Relaxed structures: SiO2

One point defect at a time was put into SiO2: O vacancy (site 3 of 3); Si vacancy. The perfect cell has 36 atoms. Its lattice was held, and the atoms relaxed.

SiO2 (Ima2), relaxed in PBE (VASP):
{"group": "Ima2", "cell": {"a": 9.846, "b": 8.697, "c": 5.18}, "sites": [["O", "4a", 0, 0, 0.5557], ["O", "4b", 0.25, 0.6041, 0.0197], ["O", "8c", 0.0547, 0.7176, 0.7147], ["Si", "8c", 0.0903, 0.6514, 0.0004]]}

A neutral O vacancy (site 3 of 3) in SiO2 (Ima2), 36-atom cell, relaxed in PBE (VASP):
35
Lattice="0 8.6973 0 9.8458 0 0 4.9229 4.3487 -7.7707" pbc="T T T"
O 4.074 6.398 -6.356
O 10.695 6.398 -6.356
O 5.622 11.014 -6.342
O 9.146 11.014 -6.342
O 4.688 8.756 -5.353
O 10.081 8.756 -5.353
O 7.384 9.318 -5.254
Si 3.692 7.463 -5.171
Si 11.077 7.463 -5.171
Si 5.837 9.901 -5.177
Si 8.932 9.901 -5.177
O 4.095 6.765 -3.745
O 10.674 6.765 -3.745
O 5.597 10.624 -3.742
O 9.171 10.624 -3.742
O 4.929 4.37 -2.916
O 9.84 4.37 -2.916
Si 5.819 3.054 -2.595
Si 8.95 3.054 -2.595
Si 4.004 5.653 -2.561
Si 10.765 5.653 -2.561
O 7.384 3.505 -2.538
O 2.461 5.144 -2.392
O 5.355 2.415 -1.168
O 9.414 2.415 -1.168
O 4.528 6.341 -1.178
O 10.241 6.341 -1.178
O 7.384 0.875 -0.359
O 2.461 7.761 -0.258
O 4.898 8.733 -0.07
O 9.87 8.733 -0.07
Si 5.849 1.34 -0.043
Si 8.92 1.34 -0.043
Si 0.895 7.373 -0.017
Si 4.028 7.373 -0.017

A neutral Si vacancy in SiO2 (Ima2), 36-atom cell, spin-polarized, relaxed in PBE (VASP):
35
Lattice="0 8.6973 0 9.8458 0 0 4.9229 4.3487 -7.7707" pbc="T T T"
Si 5.716 11.736 -7.76
Si 8.858 11.821 -7.742
O 4.367 6.331 -6.388
O 9.172 11.033 -6.359
O 5.486 11.154 -6.26
O 10.653 5.818 -6.036
O 9.737 8.509 -5.577
O 4.857 8.755 -5.429
O 12.266 7.829 -5.309
Si 10.736 7.272 -5.214
Si 3.995 7.41 -5.23
O 7.343 9.542 -5.163
Si 8.934 9.886 -5.227
Si 5.789 10.032 -5.12
O 4.38 6.753 -3.799
O 9.442 10.509 -3.806
O 10.405 6.789 -3.677
O 5.423 10.657 -3.654
O 7.498 3.42 -2.902
O 9.969 4.281 -2.903
Si 9.054 2.964 -2.715
O 5.041 4.429 -2.732
Si 5.934 3.077 -2.578
O 2.516 5.268 -2.611
Si 10.775 5.639 -2.57
Si 4.078 5.725 -2.585
O 9.324 2.36 -1.232
O 4.399 6.49 -1.187
O 10.358 6.224 -1.103
O 5.731 2.615 -0.995
O 9.608 8.619 -0.234
O 4.865 0.151 -0.119
O 7.179 1.198 -0.118
O 2.354 7.874 -0.116
Si 8.846 1.351 -0.048
